Relaxed structures: Ga5AlAs2Sb4

In Ga5AlAs2Sb4, every Ga atom was replaced by B or In. Each began in the structure of Ga5AlAs2Sb4, and the atoms and the lattice relaxed within its symmetry.

Ga5AlAs2Sb4 (P3m1), relaxed in r2SCANh:
{"group": "P3m1", "cell": {"a": 4.226, "c": 20.701}, "sites": [["Al", "1b", "1/3", "2/3", 0.6665], ["As", "1b", "1/3", "2/3", 0.0481], ["As", "1c", "2/3", "1/3", 0.2027], ["Ga", "1a", 0, 0, 0.0118], ["Ga", "1a", 0, 0, 0.493], ["Ga", "1b", "1/3", "2/3", 0.167], ["Ga", "1c", "2/3", "1/3", 0.3213], ["Ga", "1c", "2/3", "1/3", 0.8397], ["Sb", "1a", 0, 0, 0.3656], ["Sb", "1a", 0, 0, 0.8841], ["Sb", "1b", "1/3", "2/3", 0.5379], ["Sb", "1c", "2/3", "1/3", 0.7123]]}

B5AlAs2Sb4 (P3m1), relaxed in PBEsol:
{"group": "P3m1", "cell": {"a": 3.608, "c": 18.798}, "sites": [["Al", "1b", "1/3", "2/3", 0.6561], ["As", "1b", "1/3", "2/3", 0.0563], ["As", "1c", "2/3", "1/3", 0.2008], ["B", "1a", 0, 0, 0.0221], ["B", "1a", 0, 0, 0.472], ["B", "1b", "1/3", "2/3", 0.1663], ["B", "1c", "2/3", "1/3", 0.3102], ["B", "1c", "2/3", "1/3", 0.8596], ["Sb", "1a", 0, 0, 0.3521], ["Sb", "1a", 0, 0, 0.9009], ["Sb", "1b", "1/3", "2/3", 0.5143], ["Sb", "1c", "2/3", "1/3", 0.7392]]}

In5AlAs2Sb4 (P3m1), relaxed in r2SCAN:
{"group": "P3m1", "cell": {"a": 4.487, "c": 21.999}, "sites": [["Al", "1b", "1/3", "2/3", 0.6672], ["As", "1b", "1/3", "2/3", 0.0462], ["As", "1c", "2/3", "1/3", 0.2031], ["In", "1a", 0, 0, 0.0098], ["In", "1a", 0, 0, 0.4985], ["In", "1b", "1/3", "2/3", 0.1668], ["In", "1c", "2/3", "1/3", 0.3231], ["In", "1c", "2/3", "1/3", 0.8337], ["Sb", "1a", 0, 0, 0.3704], ["Sb", "1a", 0, 0, 0.8808], ["Sb", "1b", "1/3", "2/3", 0.5458], ["Sb", "1c", "2/3", "1/3", 0.7047]]}

In5AlAs2Sb4 (P3m1), relaxed in PBEsol:
{"group": "P3m1", "cell": {"a": 4.467, "c": 21.887}, "sites": [["Al", "1b", "1/3", "2/3", 0.6674], ["As", "1b", "1/3", "2/3", 0.046], ["As", "1c", "2/3", "1/3", 0.2028], ["In", "1a", 0, 0, 0.01], ["In", "1a", 0, 0, 0.4984], ["In", "1b", "1/3", "2/3", 0.1668], ["In", "1c", "2/3", "1/3", 0.323], ["In", "1c", "2/3", "1/3", 0.8338], ["Sb", "1a", 0, 0, 0.3704], ["Sb", "1a", 0, 0, 0.8809], ["Sb", "1b", "1/3", "2/3", 0.5458], ["Sb", "1c", "2/3", "1/3", 0.7048]]}

In5AlAs2Sb4 (P3m1), relaxed in r2SCANh:
{"group": "P3m1", "cell": {"a": 4.472, "c": 21.874}, "sites": [["Al", "1b", "1/3", "2/3", 0.6671], ["As", "1b", "1/3", "2/3", 0.0459], ["As", "1c", "2/3", "1/3", 0.2034], ["In", "1a", 0, 0, 0.009], ["In", "1a", 0, 0, 0.4989], ["In", "1b", "1/3", "2/3", 0.1669], ["In", "1c", "2/3", "1/3", 0.3243], ["In", "1c", "2/3", "1/3", 0.8337], ["Sb", "1a", 0, 0, 0.3704], ["Sb", "1a", 0, 0, 0.8803], ["Sb", "1b", "1/3", "2/3", 0.5456], ["Sb", "1c", "2/3", "1/3", 0.7046]]}

In5AlAs2Sb4 (P3m1), held on the lattice of Ga5AlAs2Sb4, relaxed in r2SCAN:
{"group": "P3m1", "cell": {"a": 4.241, "c": 20.746}, "sites": [["Al", "1b", "1/3", "2/3", 0.6689], ["As", "1b", "1/3", "2/3", 0.0453], ["As", "1c", "2/3", "1/3", 0.2009], ["In", "1a", 0, 0, 0.0108], ["In", "1a", 0, 0, 0.4983], ["In", "1b", "1/3", "2/3", 0.1669], ["In", "1c", "2/3", "1/3", 0.3219], ["In", "1c", "2/3", "1/3", 0.8332], ["Sb", "1a", 0, 0, 0.3704], ["Sb", "1a", 0, 0, 0.8819], ["Sb", "1b", "1/3", "2/3", 0.5472], ["Sb", "1c", "2/3", "1/3", 0.7043]]}

In5AlAs2Sb4 (P3m1), held on the lattice of Ga5AlAs2Sb4, relaxed in PBEsol:
{"group": "P3m1", "cell": {"a": 4.229, "c": 20.682}, "sites": [["Al", "1b", "1/3", "2/3", 0.6692], ["As", "1b", "1/3", "2/3", 0.0451], ["As", "1c", "2/3", "1/3", 0.2005], ["In", "1a", 0, 0, 0.0112], ["In", "1a", 0, 0, 0.4982], ["In", "1b", "1/3", "2/3", 0.1669], ["In", "1c", "2/3", "1/3", 0.3215], ["In", "1c", "2/3", "1/3", 0.8333], ["Sb", "1a", 0, 0, 0.3703], ["Sb", "1a", 0, 0, 0.8821], ["Sb", "1b", "1/3", "2/3", 0.5473], ["Sb", "1c", "2/3", "1/3", 0.7044]]}
